Relaxed structures: DyCoIn5

In DyCoIn5, one In atom in 20 (12-fold site) was replaced by Mg, Cd or Sn. All runs used one cell of 28 atoms, in which the atoms and the lattice relaxed.

DyCoIn5 (P4/mmm), spin-polarized, relaxed in PBEsol:
{"group": "P4/mmm", "cell": {"a": 4.504, "c": 7.391}, "sites": [["Co", "1b", 0, 0, 0.5], ["Dy", "1a", 0, 0, 0], ["In", "1c", 0.5, 0.5, 0], ["In", "4i", 0, 0.5, 0.306]]}

Mg substituting for In (12-fold site) in DyCoIn5 (P4/mmm), 1 in 20, spin-polarized, relaxed in PBEsol:
{"group": "I4/mmm", "cell": {"a": 9.039, "c": 14.644}, "sites": [["Co", "8f", 0.25, 0.25, 0.25], ["Dy", "8h", 0.2469, 0.2469, 0], ["In", "2a", 0, 0, 0], ["In", "4c", 0, 0.5, 0], ["In", "16n", 0, 0.2457, 0.3498], ["In", "16n", 0, 0.2517, 0.1543], ["Mg", "2b", 0, 0, 0.5]]}

Mg substituting for In (12-fold site) in DyCoIn5 (P4/mmm), 1 in 20, spin-polarized, relaxed in r2SCAN:
{"group": "I4/mmm", "cell": {"a": 9.119, "c": 14.818}, "sites": [["Co", "8f", 0.25, 0.25, 0.25], ["Dy", "8h", 0.2468, 0.2468, 0], ["In", "2a", 0, 0, 0], ["In", "4c", 0, 0.5, 0], ["In", "16n", 0, 0.2454, 0.3491], ["In", "16n", 0, 0.2518, 0.1553], ["Mg", "2b", 0, 0, 0.5]]}

Cd substituting for In (12-fold site) in DyCoIn5 (P4/mmm), 1 in 20, spin-polarized, relaxed in PBEsol:
{"group": "I4/mmm", "cell": {"a": 9.016, "c": 14.712}, "sites": [["Cd", "2b", 0, 0, 0.5], ["Co", "8f", 0.25, 0.25, 0.25], ["Dy", "8h", 0.248, 0.248, 0], ["In", "2a", 0, 0, 0], ["In", "4c", 0, 0.5, 0], ["In", "16n", 0, 0.2473, 0.3488], ["In", "16n", 0, 0.251, 0.1537]]}

Cd substituting for In (12-fold site) in DyCoIn5 (P4/mmm), 1 in 20, spin-polarized, relaxed in r2SCAN:
{"group": "I4/mmm", "cell": {"a": 9.105, "c": 14.861}, "sites": [["Cd", "2a", 0, 0, 0], ["Co", "8f", 0.25, 0.25, 0.25], ["Dy", "8h", 0.2481, 0.2481, 0.5], ["In", "2b", 0, 0, 0.5], ["In", "4c", 0, 0.5, 0], ["In", "16n", 0, 0.2473, 0.152], ["In", "16n", 0, 0.251, 0.3456]]}

Sn substituting for In (12-fold site) in DyCoIn5 (P4/mmm), 1 in 20, spin-polarized, relaxed in PBEsol:
{"group": "I4/mmm", "cell": {"a": 9.021, "c": 14.783}, "sites": [["Co", "8f", 0.25, 0.25, 0.25], ["Dy", "8h", 0.2474, 0.2474, 0.5], ["In", "2a", 0, 0, 0], ["In", "4c", 0, 0.5, 0], ["In", "16n", 0, 0.2489, 0.152], ["In", "16n", 0, 0.2522, 0.3454], ["Sn", "2b", 0, 0, 0.5]]}
